Hexagonal Pt3Ni3GeSi2 from first principles

Pt3Ni3GeSi2 was derived from Pd3Ni3GeSi2 (P-6; itself made from PdNiSi by substitution) by replacing Pd by Pt.

Method
We optimised the atoms and lattice with plane-wave PBE in VASP, keeping the symmetry. For comparison we relaxed it with the machine-learned potential PET-OMat-S.

Computing times, on virtual CPUs of a shared server
Method | k-points | One run
PBE (VASP) | 6×6×9 | 91 s on 2 CPUs
TPSS (VASP) | 6×6×9 | 3.3 min on 6 CPUs
PET-OMat-S | n/a | under 1 s on 1 CPU
One run is the wall time to compute the 9-atom cell from scratch, at fixed geometry with those k-points, plus any analysis of its bands, orbitals and charges, which differs between methods.

The density of states is a broadened average over interpolated bands, and can be 20% or more from the value at the Fermi level itself. The properties listed below are for a state with no moment on Ni.

Properties
Property | Method and value
Formation energy (eV/atom) | PBE gives −0.551, PET-OMat-S gives −0.549
Volume per atom (Å³) | PBE gives 13.29, PET-OMat-S gives 13.22
Bulk modulus (GPa) | PET-OMat-S gives 191
Density of states at E_F (states/eV per atom) | PBE gives 0.26

It has no band gap in PBE, and the states at the Fermi level are mainly Ni d and Pt d.

Stability
At 0 K, PET-OMat-S finds no imaginary vibration in a supercell of 72 atoms.

Structure
The crystal is hexagonal (P-6). Its primitive cell in fractional coordinates:
a, b, c = 6.284, 6.284, 3.498 Å; α, β, γ = 90°, 90°, 120°
Si 0.3333 0.6667 0
Si 0.6667 0.3333 0.5
Ni 0.4104 0.0801 0
Ni 0.9199 0.3303 0
Ni 0.6697 0.5896 0
Ge 0 0 0
Pt 0.067 0.7095 0.5
Pt 0.2905 0.3575 0.5
Pt 0.6425 0.933 0.5